Relaxed structures: La2AuO4

In La2AuO4, every La atom was replaced by Y, Ce or Pr. Each began in the structure of La2AuO4, and the atoms and the lattice relaxed within its symmetry.

La2AuO4 (I4/mmm), unstable to distortion according to a learned potential, relaxed in PBEsol (VASP):
{"group": "I4/mmm", "cell": {"a": 4.141, "c": 12.263}, "sites": [["Au", "2b", 0, 0, 0.5], ["La", "4e", 0, 0, 0.1522], ["O", "4c", 0, 0.5, 0], ["O", "4d", 0, 0.5, 0.25]]}

Pr2AuO4 (I4/mmm), held on the lattice of La2AuO4, spin-polarized, relaxed in PBEsol (VASP):
{"group": "I4/mmm", "cell": {"a": 4.141, "c": 12.263}, "sites": [["Au", "2b", 0, 0, 0.5], ["O", "4c", 0, 0.5, 0], ["O", "4d", 0, 0.5, 0.25], ["Pr", "4e", 0, 0, 0.1536]]}
